Computed properties of YScAlN3 (Amm2)

The starting structure is that of ScN (Fm-3m), with 1/3 of the Sc replaced by Y and 1/3 of the Sc replaced by Al in one ordered arrangement.

Method
We optimised the atoms and lattice with plane-wave r2SCAN in VASP, keeping the symmetry. We then ran the hybrid PBE0 (VASP) on the result. For comparison we relaxed it with PBEsol (GPAW) and the machine-learned potential MACE-MPA-0.

Computing times, on virtual CPUs of a shared server
Method | k-points | One run
r2SCAN (VASP) | 6×6×6 | not given
r2SCAN (GPAW) | 6×6×6 | 9.7 min on 8 CPUs
PBEsol (GPAW) | 6×6×6 | 11 min on 8 CPUs
mBJ (VASP) | 6×6×6 | not given
PBE0 (VASP) | 3×3×3 | not given
MACE-MPA-0 | n/a | under 1 s on 1 CPU
One run is the wall time to compute the 12-atom cell from scratch, at fixed geometry with those k-points, plus any analysis of its bands, orbitals and charges, which differs between methods.

A machine-learned potential finds that this structure, once disturbed, distorts and gains at least 91 meV per atom.

Properties
Band gap (eV): r2SCAN gives 0.81, PBE0 gives 2.23, PBEsol gives 0.32
Formation energy (eV/atom): r2SCAN gives −1.608, PBEsol gives −1.489, MACE-MPA-0 gives −1.382
Volume per atom (Å³): r2SCAN gives 12.05, PBEsol gives 11.73, MACE-MPA-0 gives 12.19
Harmonic-mean electron mass (m_e): r2SCAN gives 0.355

In r2SCAN the gap is nearly direct; the valence edge is mainly N p; the conduction edge is mainly Sc d and Y d. mBJ in the program VASP disagrees on the harmonic-mean electron mass, giving 0.445 m_e.

Stability
At 0 K, MACE-MPA-0 finds it unstable, with imaginary vibration at the zone centre (down to 275i cm⁻¹).

Structure
The crystal is orthorhombic (Amm2). Its primitive cell in POSCAR format:
YScAlN3
1.0
4.5217 0 0
0 2.2819 7.0097
0 -2.2819 7.0097
N Al Sc Y
6 2 2 2
Direct
0.5 0.3269 0.3269
0 0.8085 0.8085
0.5 0.6661 0.6661
0 0.5201 0.5201
0 0.1617 0.1617
0.5 0.0084 0.0084
0 0.0262 0.0262
0 0.6657 0.6657
0 0.3179 0.3179
0.5 0.165 0.165
0.5 0.5022 0.5022
0.5 0.8314 0.8314

Y has 6 N at 2.27 to 2.48 Å.